Relaxed structures: AgTl2AsSe4

One point defect at a time was put into AgTl2AsSe4: As-on-Se antisite (site 3 of 4); As-on-Tl antisite (next to 1 Ag, 1 As, 6 Se and 2 Tl); H interstitial. The perfect cell has 32 atoms. Its lattice was held, and the atoms relaxed.

AgTl2AsSe4 (P1), relaxed in PBEsol:
32
Lattice="-8.1702 -3.035 4.745 -0.8577 -9.1195 -4.7486 0.962 -0.7233 10.3947" pbc="T T T"
Tl -2.189 -6.852 -2.306
Ag -3.255 -9.683 -1.898
As -6.723 -9.095 0.073
As -2.209 -3.018 0.075
Se -4.349 -8.682 0.213
Se -1.416 -7.372 0.93
Se -7.495 -10.775 1.579
Se -2.981 -4.698 1.581
Tl -5.845 -3.81 2.44
Ag -6.911 -6.641 2.849
Tl -3.965 -10.252 2.89
Se -4.361 -7.109 3.042
Se 0.152 -1.032 3.043
Ag -0.517 -7.006 3.3
Tl -6.921 -9.202 4.488
Tl -2.407 -3.124 4.489
Tl -0.527 -9.567 4.939
Se -8.005 -5.64 4.96
As -8.499 -12.496 5.269
As -3.985 -6.418 5.271
Se -1.611 -6.005 5.412
Se -5.072 -4.329 5.677
Se -3.192 -10.772 6.127
Se -4.757 -8.098 6.777
Se -0.243 -2.021 6.779
Tl -7.621 -7.21 7.637
Ag -4.173 -3.964 8.047
Se -6.137 -10.51 8.238
Se -1.623 -4.432 8.24
Tl -4.183 -6.525 9.686
Se -5.267 -2.963 10.158
Se -6.848 -7.73 10.874

A neutral As-on-Se antisite (site 3 of 4) in AgTl2AsSe4 (P1), 32-atom cell, spin-polarized, relaxed in PBEsol:
32
Lattice="-8.1702 -3.035 4.745 -0.8577 -9.1195 -4.7486 0.962 -0.7233 10.3947" pbc="T T T"
Tl -2.086 -6.729 -2.313
Ag -3.17 -9.57 -1.907
As -6.693 -9.069 0.062
Se -4.316 -8.703 0.251
Se -1.399 -7.403 0.912
Se -2.94 -4.674 1.43
Se -7.443 -10.701 1.623
Tl -5.783 -3.984 2.413
Ag -6.934 -6.761 2.819
Tl -3.988 -10.278 2.971
Se -4.382 -7.199 3.046
Se 0.167 -1.067 3.005
Ag -0.493 -7.108 3.277
Tl -2.502 -3.105 4.511
Tl -6.885 -9.232 4.651
Se -8.052 -5.798 4.913
Tl -0.357 -9.61 5.034
As -3.972 -6.487 5.262
Se -1.596 -6.052 5.341
Se -5.052 -4.403 5.676
Se -3.334 -9.845 6.227
Se -0.319 -2.12 6.773
As -4.862 -8.154 6.91
Tl -7.948 -7.221 7.587
Ag -4.131 -4.026 8.036
Se -1.572 -4.387 8.213
Se -6.123 -10.616 8.266
Tl -4.076 -6.591 9.652
As -7.66 -3.448 10.014
Se -5.278 -3.083 10.142
As -1.343 -3.536 10.431
Se -6.797 -7.674 10.796

A neutral As-on-Tl antisite (next to 1 Ag, 1 As, 6 Se and 2 Tl) in AgTl2AsSe4 (P1), 32-atom cell, relaxed in PBEsol:
32
Lattice="-8.1702 -3.035 4.745 -0.8577 -9.1195 -4.7486 0.962 -0.7233 10.3947" pbc="T T T"
Ag -3.307 -9.655 -1.977
As -2.262 -3.002 0.091
As -6.773 -9.117 0.207
Se -4.39 -8.774 0.2
Se -0.481 -6.089 0.302
As -0.615 -9.209 0.746
Se -3.033 -4.664 1.626
Se -7.536 -10.868 1.85
Tl -6 -4.023 2.537
Tl -3.751 -10.482 2.829
Ag -0.415 -6.64 2.93
Se -4.422 -7.248 2.99
Ag -7.026 -7.062 3.165
Se 0.06 -0.913 3.24
As -6.639 -9.867 4.06
Tl -2.39 -3.201 4.447
Tl -0.654 -9.444 4.945
Se -8.063 -5.515 4.964
As -3.972 -6.525 5.191
Se -1.605 -6.101 5.254
Se -5.091 -4.462 5.673
Se -3.274 -10.762 6.076
Se -4.679 -8.132 6.769
Se -0.018 -2.018 6.89
Tl -7.398 -6.992 7.558
Tl -1.352 -7.522 8.133
Ag -4.311 -4.082 8.107
Se -1.762 -4.49 8.293
Se -6.218 -10.598 8.391
Tl -4.253 -6.584 9.845
Se -5.482 -2.914 10.119
Se -6.895 -7.762 11.077

A neutral H interstitial in AgTl2AsSe4 (P1), 32-atom cell, relaxed in PBEsol:
33
Lattice="-8.1702 -3.035 4.745 -0.8577 -9.1195 -4.7486 0.962 -0.7233 10.3947" pbc="T T T"
Ag -3.29 -9.677 -1.924
As -2.191 -2.988 0.045
As -6.712 -9.132 0.09
Se -4.337 -8.711 0.248
Se -1.455 -7.377 0.947
Se -7.514 -10.812 1.595
Se -3.021 -4.658 1.773
H -3.713 -6.189 2.504
Tl -3.962 -10.515 2.835
Ag -6.982 -6.657 2.827
Se 0.123 -1.02 3.034
Se -4.486 -7.428 3.24
Ag -0.491 -7.03 3.291
Tl -7.008 -9.25 4.521
Tl -2.433 -3.131 4.485
Tl -0.562 -9.584 4.908
Se -7.945 -5.599 4.946
As -8.525 -12.506 5.271
As -4 -6.434 5.405
Se -1.615 -6.037 5.389
Se -5.094 -4.314 5.672
Se -3.2 -10.716 6.075
Se -0.222 -2.053 6.779
Se -4.811 -8.105 6.904
Tl -7.686 -7.179 7.617
Tl -1.241 -7.585 8.067
Ag -4.223 -4.099 8.085
Se -6.113 -10.518 8.238
Se -1.638 -4.463 8.215
Tl -4.153 -6.562 9.783
Se -5.283 -2.968 10.152
Se -6.848 -7.765 10.858
Tl -4.946 -4.524 12.831
